Relaxed structures: VCoGe

In VCoGe, a fraction x of the V atoms was replaced by W. Every composition used one cell of 12 atoms with 4 of these sites, and the atoms and the lattice relaxed.

VCoGe (Pnma), relaxed in r2SCAN:
{"group": "Pnma", "cell": {"a": 6.02, "b": 3.634, "c": 6.899}, "sites": [["Co", "4c", 0.1378, 0.25, 0.4394], ["Ge", "4c", 0.2434, 0.75, 0.6207], ["V", "4c", 0.0265, 0.25, 0.8126]]}

VCoGe (Pnma), relaxed in PBEsol:
{"group": "Pnma", "cell": {"a": 5.962, "b": 3.64, "c": 6.876}, "sites": [["Co", "4c", 0.1386, 0.25, 0.4406], ["Ge", "4c", 0.2456, 0.75, 0.6203], ["V", "4c", 0.0272, 0.25, 0.8105]]}

VCoGe (Pnma), relaxed in r2SCAN+rVV10:
{"group": "Pnma", "cell": {"a": 6.0, "b": 3.625, "c": 6.884}, "sites": [["Co", "4c", 0.1382, 0.25, 0.4395], ["Ge", "4c", 0.2434, 0.75, 0.6208], ["V", "4c", 0.0267, 0.25, 0.8128]]}

VCoGe (Pnma), relaxed in HSE06:
{"group": "Pnma", "cell": {"a": 6.033, "b": 3.578, "c": 6.88}, "sites": [["Co", "4c", 0.138, 0.25, 0.438], ["Ge", "4c", 0.2391, 0.75, 0.6228], ["V", "4c", 0.0254, 0.25, 0.8183]]}

V3WCo4Ge4 (Pm), relaxed in PBEsol:
{"group": "Pm", "cell": {"a": 6.0, "b": 3.643, "c": 6.908, "beta": 90.04}, "sites": [["Co", "1a", 0.1412, 0, 0.441], ["Co", "1a", 0.6385, 0, 0.0573], ["Co", "1b", 0.3616, 0.5, 0.9406], ["Co", "1b", 0.8532, 0.5, 0.5587], ["Ge", "1a", 0.2587, 0, 0.123], ["Ge", "1a", 0.7618, 0, 0.3706], ["Ge", "1b", 0.231, 0.5, 0.623], ["Ge", "1b", 0.7491, 0.5, 0.8832], ["V", "1a", 0.0291, 0, 0.8166], ["V", "1b", 0.4712, 0.5, 0.3182], ["V", "1b", 0.9771, 0.5, 0.1864], ["W", "1a", 0.5276, 0, 0.6815]]}

V3WCo4Ge4 (Pm), relaxed in r2SCAN+rVV10:
{"group": "Pm", "cell": {"a": 6.042, "b": 3.617, "c": 6.923, "beta": 90.1}, "sites": [["Co", "1a", 0.1409, 0, 0.4402], ["Co", "1a", 0.6379, 0, 0.0582], ["Co", "1b", 0.3615, 0.5, 0.9398], ["Co", "1b", 0.8544, 0.5, 0.5595], ["Ge", "1a", 0.2614, 0, 0.1244], ["Ge", "1a", 0.7645, 0, 0.3694], ["Ge", "1b", 0.2286, 0.5, 0.6246], ["Ge", "1b", 0.7456, 0.5, 0.8817], ["V", "1a", 0.0287, 0, 0.8202], ["V", "1b", 0.4717, 0.5, 0.322], ["V", "1b", 0.9773, 0.5, 0.1825], ["W", "1a", 0.5274, 0, 0.6775]]}

V3WCo4Ge4 (Pm), relaxed in HSE06:
{"group": "Pm", "cell": {"a": 6.092, "b": 3.559, "c": 6.935, "beta": 90.15}, "sites": [["Co", "1a", 0.1414, 0, 0.4395], ["Co", "1a", 0.6374, 0, 0.059], ["Co", "1b", 0.36, 0.5, 0.9391], ["Co", "1b", 0.8564, 0.5, 0.5603], ["Ge", "1a", 0.2663, 0, 0.1279], ["Ge", "1a", 0.7701, 0, 0.3664], ["Ge", "1b", 0.2234, 0.5, 0.6282], ["Ge", "1b", 0.7401, 0.5, 0.8784], ["V", "1a", 0.0282, 0, 0.828], ["V", "1b", 0.4726, 0.5, 0.3291], ["V", "1b", 0.9774, 0.5, 0.1746], ["W", "1a", 0.5268, 0, 0.6695]]}

VWCo2Ge2 (Pmn21), relaxed in PBEsol:
{"group": "Pmn2_1", "cell": {"a": 3.644, "b": 6.038, "c": 6.942}, "sites": [["Co", "2a", 0, 0.3926, 0.0591], ["Co", "2a", 0, 0.8985, 0.4438], ["Ge", "2a", 0, 0.0101, 0.1269], ["Ge", "2a", 0, 0.5255, 0.3734], ["V", "2a", 0, 0.2813, 0.6732], ["W", "2a", 0, 0.7728, 0.8236]]}

VWCo2Ge2 (Pmn21), relaxed in r2SCAN+rVV10:
{"group": "Pmn2_1", "cell": {"a": 3.601, "b": 6.097, "c": 6.972}, "sites": [["Co", "2a", 0, 0.393, 0.06], ["Co", "2a", 0, 0.8975, 0.443], ["Ge", "2a", 0, 0.0147, 0.1294], ["Ge", "2a", 0, 0.5293, 0.3705], ["V", "2a", 0, 0.281, 0.6668], ["W", "2a", 0, 0.7728, 0.8304]]}

VWCo2Ge2 (Pmn21), relaxed in HSE06:
{"group": "Pmn2_1", "cell": {"a": 3.531, "b": 6.176, "c": 6.999}, "sites": [["Co", "2a", 0, 0.3939, 0.0604], ["Co", "2a", 0, 0.8958, 0.4426], ["Ge", "2a", 0, 0.0213, 0.133], ["Ge", "2a", 0, 0.5355, 0.3661], ["V", "2a", 0, 0.2806, 0.6572], ["W", "2a", 0, 0.7726, 0.8407]]}

VW3Co4Ge4 (Pm), relaxed in PBEsol:
{"group": "Pm", "cell": {"a": 6.079, "b": 3.652, "c": 6.963, "beta": 90.13}, "sites": [["Co", "1a", 0.1526, 0, 0.4422], ["Co", "1a", 0.6426, 0, 0.0584], ["Co", "1b", 0.3513, 0.5, 0.9423], ["Co", "1b", 0.8483, 0.5, 0.5601], ["Ge", "1a", 0.2656, 0, 0.1277], ["Ge", "1a", 0.7841, 0, 0.365], ["Ge", "1b", 0.2239, 0.5, 0.6286], ["Ge", "1b", 0.7266, 0.5, 0.8791], ["V", "1b", 0.9742, 0.5, 0.1695], ["W", "1a", 0.0232, 0, 0.8292], ["W", "1a", 0.5312, 0, 0.6655], ["W", "1b", 0.4764, 0.5, 0.3324]]}

VW3Co4Ge4 (Pm), relaxed in r2SCAN+rVV10:
{"group": "Pm", "cell": {"a": 6.135, "b": 3.608, "c": 7.0, "beta": 90.08}, "sites": [["Co", "1a", 0.1514, 0, 0.4416], ["Co", "1a", 0.6428, 0, 0.0595], ["Co", "1b", 0.352, 0.5, 0.9412], ["Co", "1b", 0.8491, 0.5, 0.5607], ["Ge", "1a", 0.2694, 0, 0.1301], ["Ge", "1a", 0.7871, 0, 0.3631], ["Ge", "1b", 0.2205, 0.5, 0.6306], ["Ge", "1b", 0.723, 0.5, 0.8763], ["V", "1b", 0.9737, 0.5, 0.1628], ["W", "1a", 0.0237, 0, 0.8359], ["W", "1a", 0.5307, 0, 0.6608], ["W", "1b", 0.4765, 0.5, 0.3375]]}

VW3Co4Ge4 (Pm), relaxed in HSE06:
{"group": "Pm", "cell": {"a": 6.193, "b": 3.563, "c": 7.017, "beta": 90.05}, "sites": [["Co", "1a", 0.3534, 0, 0.0587], ["Co", "1a", 0.8509, 0, 0.4404], ["Co", "1b", 0.1497, 0.5, 0.5576], ["Co", "1b", 0.6433, 0.5, 0.9404], ["Ge", "1a", 0.2164, 0, 0.3667], ["Ge", "1a", 0.7186, 0, 0.1272], ["Ge", "1b", 0.2738, 0.5, 0.8674], ["Ge", "1b", 0.7912, 0.5, 0.6391], ["V", "1a", 0.9723, 0, 0.8457], ["W", "1a", 0.4761, 0, 0.6565], ["W", "1b", 0.0241, 0.5, 0.1549], ["W", "1b", 0.5301, 0.5, 0.3452]]}

WCoGe (Pnma), relaxed in PBEsol:
{"group": "Pnma", "cell": {"a": 6.097, "b": 3.676, "c": 6.986}, "sites": [["Co", "4c", 0.1533, 0.25, 0.4395], ["Ge", "4c", 0.2187, 0.75, 0.628], ["W", "4c", 0.0247, 0.25, 0.8361]]}

WCoGe (Pnma), relaxed in r2SCAN+rVV10:
{"group": "Pnma", "cell": {"a": 6.149, "b": 3.631, "c": 7.028}, "sites": [["Co", "4c", 0.1525, 0.25, 0.4385], ["Ge", "4c", 0.216, 0.75, 0.6296], ["W", "4c", 0.0249, 0.25, 0.8408]]}

WCoGe (Pnma), relaxed in HSE06:
{"group": "Pnma", "cell": {"a": 6.181, "b": 3.607, "c": 7.043}, "sites": [["Co", "4c", 0.151, 0.25, 0.4397], ["Ge", "4c", 0.2131, 0.75, 0.6319], ["W", "4c", 0.0258, 0.25, 0.8468]]}
